Relaxed structures: Sc7Ge2Te2

In Sc7Ge2Te2, a fraction x of the Ge atoms was replaced by Sn. Every composition used one cell of 11 atoms with 2 of these sites, and the atoms and the lattice relaxed.

Sc7SnGeTe2 (Cm), relaxed in PBEsol (VASP):
{"group": "Cm", "cell": {"a": 16.377, "b": 4.061, "c": 8.843, "beta": 122.67}, "sites": [["Ge", "2a", 0.2675, 0.5, 0.6933], ["Sc", "2a", 0.1309, 0, 0.5348], ["Sc", "2a", 0.1481, 0.5, 0.8712], ["Sc", "2a", 0.1855, 0.5, 0.3169], ["Sc", "2a", 0.3175, 0, 0.9297], ["Sc", "2a", 0.3513, 0, 0.5985], ["Sc", "2a", 0.3755, 0.5, 0.2761], ["Sc", "2a", 0.4972, 0.5, 0.9995], ["Sn", "2a", 0.2277, 0, 0.1509], ["Te", "2a", 0.4987, 0.5, 0.6611], ["Te", "2a", 0.4999, 0, 0.2602]]}

Sc7Sn2Te2 (Imm2), relaxed in PBEsol (VASP):
{"group": "Imm2", "cell": {"a": 4.165, "b": 13.826, "c": 8.924}, "sites": [["Sc", "2b", 0, 0.5, 0.005], ["Sc", "4d", 0, 0.1455, 0.2316], ["Sc", "4d", 0, 0.1824, 0.6235], ["Sc", "4d", 0, 0.3748, 0.4009], ["Sn", "4d", 0, 0.2715, 0.9248], ["Te", "2a", 0, 0, 0.7622], ["Te", "2b", 0, 0.5, 0.6631]]}
